Relaxed structures: B2NAs

One point defect at a time was put into B2NAs: As vacancy (site 1 of 3); N-on-As antisite (site 1 of 3). The perfect cell has 24 atoms. Its lattice was held, and the atoms relaxed.

B2NAs (Pm), relaxed in PBEsol (VASP):
{"group": "Pm", "cell": {"a": 5.787, "b": 2.838, "c": 7.44, "beta": 97.17}, "sites": [["As", "1a", 0.3676, 0, 0.4127], ["As", "1a", 0.6448, 0, 0.0697], ["As", "1b", 0.8941, 0.5, 0.4247], ["B", "1a", 0.0126, 0, 0.9882], ["B", "1a", 0.3799, 0, 0.6896], ["B", "1a", 0.6801, 0, 0.3361], ["B", "1b", 0.1758, 0.5, 0.2797], ["B", "1b", 0.3994, 0.5, 0.9779], ["B", "1b", 0.9505, 0.5, 0.7023], ["N", "1a", 0.96, 0, 0.7843], ["N", "1b", 0.1479, 0.5, 0.0645], ["N", "1b", 0.3873, 0.5, 0.7704]]}

A neutral As vacancy (site 1 of 3) in B2NAs (Pm), 24-atom cell, relaxed in PBEsol (VASP):
23
Lattice="0 -5.6764 0 5.7767 0 -0.3488 -0.4823 2.8382 7.4247" pbc="T T T"
N 0.821 -4.257 0.366
As 3.736 -2.868 0.41
N 0.834 -1.419 0.412
As 3.736 0.03 0.41
B 0.789 -4.257 1.938
B 0.913 -1.419 1.997
B 4.006 -3.349 2.42
B 4.006 0.511 2.42
As 4.951 -1.419 2.832
As 1.929 -2.897 2.91
As 1.929 0.059 2.91
B 5.158 -1.419 4.84
B 4.967 1.419 4.829
B 1.768 -2.856 4.96
B 1.768 0.018 4.96
N 5.127 -2.856 5.444
N 5.127 0.018 5.444
N 1.831 -1.419 5.565
N 1.875 1.419 5.614
B 1.836 -1.419 7.078
B 1.833 1.419 7.142
B -0.426 -2.843 7.297
B -0.426 0.005 7.297

A neutral N-on-As antisite (site 1 of 3) in B2NAs (Pm), 24-atom cell, relaxed in PBEsol (VASP):
24
Lattice="0 -5.6764 0 5.7767 0 -0.3488 -0.4823 2.8382 7.4247" pbc="T T T"
N 0.883 -4.257 0.311
As 3.779 -2.885 0.41
N 0.86 -1.419 0.384
As 3.779 0.047 0.41
B 1.181 -4.257 1.793
B 0.852 -1.419 1.983
B 3.876 -3.057 2.504
B 3.876 0.219 2.504
As 4.94 -1.419 2.837
As 1.843 -2.84 2.911
As 1.843 0.002 2.911
N 4.374 -4.257 3.27
B 4.887 1.419 4.643
B 5.161 -1.419 4.825
B 1.779 -2.862 4.99
B 1.779 0.024 4.99
N 5.175 -2.851 5.387
N 5.175 0.013 5.387
N 1.916 -1.419 5.544
N 1.943 1.419 5.633
B 1.951 -1.419 7.056
B -0.361 -2.865 7.234
B -0.361 0.027 7.234
B 1.924 1.419 7.185
